Relaxed structures: HfO2

Films of HfO2 with (001) faces were cut to different thicknesses. Each has the bulk's composition, and bare surfaces. The in-plane lattice was held at the bulk's, and all atoms relaxed.

The (001) surface of HfO2 (P42/mnm), 4.8 Å film, relaxed in PBE (VASP):
9
Lattice="4.8595 0 0 0 4.8595 0 0 0 16.2244" pbc="T T F"
O 3.835 1.025 6.568
Hf 2.43 2.43 6.634
O 1.025 3.835 6.568
Hf 0 0 8.112
O 1.499 1.499 8.112
O 3.361 3.361 8.112
Hf 2.43 2.43 9.59
O 3.835 1.025 9.656
O 1.025 3.835 9.656

The (001) surface of HfO2 (P42/mnm), 6.4 Å film, relaxed in PBE (VASP):
12
Lattice="4.8595 0 0 0 4.8595 0 0 0 17.8365" pbc="T T F"
O 3.81 1.049 6.431
O 1.049 3.81 6.431
Hf 2.43 2.43 6.885
Hf 0 0 7.73
O 1.442 1.442 8.214
O 3.417 3.417 8.214
O 3.872 0.987 9.623
O 0.987 3.872 9.623
Hf 2.43 2.43 10.106
Hf 0 0 10.951
O 1.381 1.381 11.406
O 3.479 3.479 11.406

The (001) surface of HfO2 (P42/mnm), 8.1 Å film, relaxed in PBE (VASP):
15
Lattice="4.8595 0 0 0 4.8595 0 0 0 19.4487" pbc="T T F"
O 3.837 1.023 6.524
O 1.023 3.837 6.524
Hf 2.43 2.43 6.699
Hf 0 0 7.967
O 1.486 1.486 8.118
O 3.374 3.374 8.118
O 3.91 0.949 9.724
Hf 2.43 2.43 9.724
O 0.949 3.91 9.724
O 1.486 1.486 11.331
O 3.374 3.374 11.331
Hf 0 0 11.482
Hf 2.43 2.43 12.749
O 3.837 1.023 12.925
O 1.023 3.837 12.925
